Relaxed structures: MgBi2O6

Films of MgBi2O6 with (100) faces were cut to different thicknesses. Each has the bulk's composition, and bare surfaces. The in-plane lattice was held at the bulk's, and all atoms relaxed.

The (100) surface of MgBi2O6 (P42/mnm), 4.9 Å film, relaxed in r2SCAN:
18
Lattice="4.843 0 0 0 9.7601 0 0 0 17.3369" pbc="T T F"
O 4.015 1.659 6.432
O 3.912 4.88 6.389
O 4.015 8.102 6.432
Mg 4.673 0 7.448
Bi 4.665 3.229 7.448
Bi 4.665 6.532 7.448
O 1.035 1.599 8.242
O 1.043 4.88 8.184
O 1.035 8.161 8.242
O 3.457 3.281 9.095
O 3.457 6.479 9.095
O 3.464 0 9.153
Bi 2.243 1.652 9.889
Mg 2.251 4.88 9.889
Bi 2.243 8.109 9.889
O 1.49 0 10.948
O 1.594 3.221 10.905
O 1.594 6.539 10.905

The (100) surface of MgBi2O6 (P42/mnm), 4.9 Å film, relaxed in PBEsol:
18
Lattice="4.8511 0 0 0 9.8093 0 0 0 17.3369" pbc="T T F"
O 4.019 1.679 6.43
O 3.925 4.905 6.381
O 4.019 8.13 6.43
Mg 4.667 0 7.43
Bi 4.667 3.25 7.46
Bi 4.667 6.559 7.46
O 1.043 1.602 8.212
O 1.056 4.905 8.187
O 1.043 8.207 8.212
O 3.469 3.303 9.125
O 3.469 6.507 9.125
O 3.481 0 9.15
Bi 2.242 1.654 9.877
Mg 2.242 4.905 9.907
Bi 2.242 8.155 9.877
O 1.593 3.225 10.907
O 1.593 6.584 10.907
O 1.499 0 10.956

The (100) surface of MgBi2O6 (P42/mnm), 7.3 Å film, relaxed in r2SCAN:
27
Lattice="4.843 0 0 0 9.7601 0 0 0 19.7626" pbc="T T F"
O 4.166 1.665 6.409
O 3.979 4.88 6.391
O 4.166 8.095 6.409
Mg 4.788 0 7.449
Bi 4.753 3.239 7.449
Bi 4.753 6.521 7.449
O 1.103 4.88 8.184
O 1.094 1.643 8.297
O 1.094 8.117 8.297
O 3.444 0 8.968
O 3.439 3.306 9.033
O 3.439 6.454 9.033
Bi 2.422 1.63 9.881
Mg 2.422 4.88 9.881
Bi 2.422 8.13 9.881
O 1.404 3.306 10.73
O 1.404 6.454 10.73
O 1.399 0 10.795
O 3.749 1.643 11.466
O 3.749 8.117 11.466
O 3.74 4.88 11.578
Mg 0.055 0 12.313
Bi 0.09 3.239 12.314
Bi 0.09 6.521 12.314
O 0.677 1.665 13.354
O 0.864 4.88 13.371
O 0.677 8.095 13.354

The (100) surface of MgBi2O6 (P42/mnm), 7.3 Å film, relaxed in PBEsol:
27
Lattice="4.8511 0 0 0 9.8093 0 0 0 19.7626" pbc="T T F"
O 4.196 1.682 6.397
O 3.996 4.905 6.381
O 4.196 8.127 6.397
Mg 4.796 0 7.439
Bi 4.766 3.26 7.454
Bi 4.766 6.549 7.454
O 1.126 4.905 8.175
O 1.103 1.649 8.279
O 1.103 8.16 8.279
O 3.453 0 8.963
O 3.449 3.328 9.043
O 3.449 6.481 9.043
Bi 2.426 1.635 9.881
Mg 2.426 4.905 9.881
Bi 2.426 8.174 9.881
O 1.402 3.328 10.719
O 1.402 6.481 10.719
O 1.398 0 10.8
O 3.748 1.649 11.484
O 3.748 8.16 11.484
O 3.725 4.905 11.587
Mg 0.055 0 12.324
Bi 0.085 3.26 12.308
Bi 0.085 6.549 12.308
O 0.655 1.682 13.366
O 0.855 4.905 13.382
O 0.655 8.127 13.366

The (100) surface of MgBi2O6 (P42/mnm), 9.7 Å film, relaxed in r2SCAN:
36
Lattice="4.843 0 0 0 9.7601 0 0 0 22.1882" pbc="T T F"
O 4.125 1.666 6.397
O 3.94 4.88 6.393
O 4.125 8.094 6.397
Mg 4.742 0 7.442
Bi 4.706 3.234 7.451
Bi 4.706 6.526 7.451
O 1.033 4.88 8.216
O 1.032 1.638 8.307
O 1.032 8.122 8.307
O 3.389 0 8.958
O 3.362 3.292 9.011
O 3.362 6.469 9.011
Bi 2.377 1.627 9.885
Mg 2.363 4.88 9.894
Bi 2.377 8.133 9.885
O 1.393 0 10.804
O 1.394 3.27 10.777
O 1.394 6.49 10.777
O 3.816 1.61 11.412
O 3.815 4.88 11.384
O 3.816 8.151 11.412
Mg 4.785 0 12.294
Bi 4.798 3.253 12.303
Bi 4.798 6.507 12.303
O 0.94 1.588 13.177
O 0.968 4.88 13.231
O 0.94 8.172 13.177
O 3.454 3.242 13.882
O 3.454 6.518 13.882
O 3.455 0 13.972
Bi 2.284 1.646 14.738
Mg 2.32 4.88 14.746
Bi 2.284 8.114 14.738
O 1.518 0 15.795
O 1.703 3.214 15.791
O 1.703 6.546 15.791

The (100) surface of MgBi2O6 (P42/mnm), 9.7 Å film, relaxed in PBEsol:
36
Lattice="4.8511 0 0 0 9.8093 0 0 0 22.1882" pbc="T T F"
O 4.144 1.683 6.387
O 3.956 4.905 6.379
O 4.144 8.127 6.387
Mg 4.745 0 7.431
Bi 4.713 3.256 7.456
Bi 4.713 6.554 7.456
O 1.05 4.905 8.208
O 1.037 1.645 8.286
O 1.037 8.165 8.286
O 3.394 0 8.951
O 3.364 3.316 9.02
O 3.364 6.494 9.02
Bi 2.376 1.633 9.883
Mg 2.359 4.905 9.897
Bi 2.376 8.177 9.883
O 1.384 0 10.8
O 1.389 3.29 10.768
O 1.389 6.519 10.768
O 3.814 1.614 11.42
O 3.81 4.905 11.388
O 3.814 8.195 11.42
Mg 4.784 0 12.291
Bi 4.802 3.272 12.305
Bi 4.802 6.537 12.305
O 0.939 1.589 13.168
O 0.969 4.905 13.237
O 0.939 8.22 13.168
O 3.463 3.26 13.903
O 3.463 6.549 13.903
O 3.476 0 13.98
Bi 2.287 1.649 14.733
Bi 2.287 8.16 14.733
Mg 2.32 4.905 14.758
O 1.53 0 15.809
O 1.719 3.222 15.801
O 1.719 6.587 15.801
